Relaxed structures: MgCdHg2Te4

In MgCdHg2Te4, a fraction x of the Hg atoms was replaced by Zn. Every composition used one cell of 16 atoms with 4 of these sites, and the atoms and the lattice relaxed.

Mg2Cd2ZnHg3Te8 (Cm), relaxed in PBE (VASP):
{"group": "Cm", "cell": {"a": 13.061, "b": 9.277, "c": 9.27, "beta": 90.02}, "sites": [["Cd", "4b", 0.2494, 0.2482, 0.5052], ["Hg", "2a", 0.0002, 0.5, 0.2478], ["Hg", "2a", 0.0002, 0, 0.248], ["Hg", "2a", 0.0007, 0, 0.7524], ["Mg", "4b", 0.2507, 0.2482, 0.9954], ["Te", "2a", 0.3693, 0.5, 0.0003], ["Te", "2a", 0.3747, 0.5, 0.5001], ["Te", "2a", 0.3764, 0, 0.9863], ["Te", "2a", 0.3805, 0, 0.5118], ["Te", "4b", 0.1196, 0.262, 0.7537], ["Te", "4b", 0.1296, 0.2487, 0.2468], ["Zn", "2a", 0.4994, 0, 0.751]]}

Mg2Cd2ZnHg3Te8 (Cm), relaxed in PBEsol (SIESTA):
{"group": "Cm", "cell": {"a": 12.857, "b": 9.158, "c": 9.149, "beta": 90.0}, "sites": [["Cd", "4b", 0.2497, 0.2483, 0.4951], ["Hg", "2a", 0.0001, 0, 0.2473], ["Hg", "2a", 0.0008, 0, 0.7496], ["Hg", "2a", 0.0008, 0.5, 0.7509], ["Mg", "4b", 0.2504, 0.2483, 0.0058], ["Te", "2a", 0.3718, 0.5, 0.9982], ["Te", "2a", 0.3746, 0.5, 0.4991], ["Te", "2a", 0.3787, 0, 0.0112], ["Te", "2a", 0.38, 0, 0.4902], ["Te", "4b", 0.1184, 0.2605, 0.249], ["Te", "4b", 0.1287, 0.249, 0.7518], ["Zn", "2a", 0.4987, 0, 0.25]]}

MgCdZnHgTe4 (Aem2), relaxed in PBE (VASP):
{"group": "Aem2", "cell": {"a": 9.179, "b": 9.186, "c": 12.95}, "sites": [["Cd", "4b", 0.5, 0, 0.4994], ["Hg", "4c", 0.2471, 0.25, 0.2504], ["Mg", "4a", 0, 0, 0.0008], ["Te", "4c", 0.0143, 0.25, 0.6257], ["Te", "4c", 0.4883, 0.25, 0.6304], ["Te", "8d", 0.2464, 0.0134, 0.8718], ["Zn", "4c", 0.2492, 0.25, 0.7498]]}

MgCdZnHgTe4 (Aem2), relaxed in PBEsol (SIESTA):
{"group": "Aem2", "cell": {"a": 9.072, "b": 9.077, "c": 12.759}, "sites": [["Cd", "4b", 0.5, 0, 0.4998], ["Hg", "4c", 0.2478, 0.25, 0.2503], ["Mg", "4a", 0, 0, 0.0004], ["Te", "4c", 0.0129, 0.25, 0.6278], ["Te", "4c", 0.4903, 0.25, 0.6299], ["Te", "8d", 0.2486, 0.0115, 0.871], ["Zn", "4c", 0.2506, 0.25, 0.7498]]}

Mg2Cd2Zn3HgTe8 (Cm), relaxed in PBE (VASP):
{"group": "Cm", "cell": {"a": 12.904, "b": 9.083, "c": 9.075, "beta": 90.02}, "sites": [["Cd", "4b", 0.2494, 0.2515, 0.5051], ["Hg", "2a", 0.0008, 0.5, 0.2469], ["Mg", "4b", 0.2507, 0.2517, 0.9958], ["Te", "2a", 0.3751, 0, 0.9858], ["Te", "2a", 0.3804, 0, 0.5117], ["Te", "2a", 0.3817, 0.5, 0.0006], ["Te", "2a", 0.3856, 0.5, 0.5001], ["Te", "4b", 0.1143, 0.2511, 0.7541], ["Te", "4b", 0.1241, 0.2376, 0.2466], ["Zn", "2a", 0.0002, 0, 0.249], ["Zn", "2a", 0.4995, 0.5, 0.7517], ["Zn", "2a", 0.5, 0, 0.7511]]}

Mg2Cd2Zn3HgTe8 (Cm), relaxed in PBEsol (SIESTA):
{"group": "Cm", "cell": {"a": 12.725, "b": 8.989, "c": 8.984, "beta": 90.02}, "sites": [["Cd", "4b", 0.2497, 0.2515, 0.505], ["Hg", "2a", 0.0009, 0.5, 0.2477], ["Mg", "4b", 0.2504, 0.2514, 0.9956], ["Te", "2a", 0.3771, 0, 0.9875], ["Te", "2a", 0.3798, 0, 0.5099], ["Te", "2a", 0.383, 0.5, 0.001], ["Te", "2a", 0.3845, 0.5, 0.5004], ["Te", "4b", 0.1142, 0.2508, 0.7518], ["Te", "4b", 0.1234, 0.2389, 0.2486], ["Zn", "2a", 0.0001, 0, 0.2502], ["Zn", "2a", 0.4992, 0.5, 0.7513], ["Zn", "2a", 0.5, 0, 0.75]]}

MgCdZn2Te4 (Pmm2), relaxed in r2SCAN (VASP):
{"group": "Pmm2", "cell": {"a": 4.445, "b": 8.889, "c": 6.364}, "sites": [["Cd", "1d", 0.5, 0.5, 0.5018], ["Mg", "1c", 0.5, 0, 0.498], ["Te", "1a", 0, 0, 0.2363], ["Te", "1b", 0, 0.5, 0.2287], ["Te", "2h", 0.5, 0.2461, 0.7675], ["Zn", "2g", 0, 0.2492, 0.0001]]}

MgCdZn2Te4 (Pmm2), relaxed in PBEsol (SIESTA):
{"group": "Pmm2", "cell": {"a": 4.453, "b": 8.897, "c": 6.336}, "sites": [["Cd", "1d", 0.5, 0.5, 0.5007], ["Mg", "1c", 0.5, 0, 0.4989], ["Te", "1a", 0, 0, 0.2349], ["Te", "1b", 0, 0.5, 0.2311], ["Te", "2h", 0.5, 0.2482, 0.7673], ["Zn", "2g", 0, 0.2493, 0.9999]]}
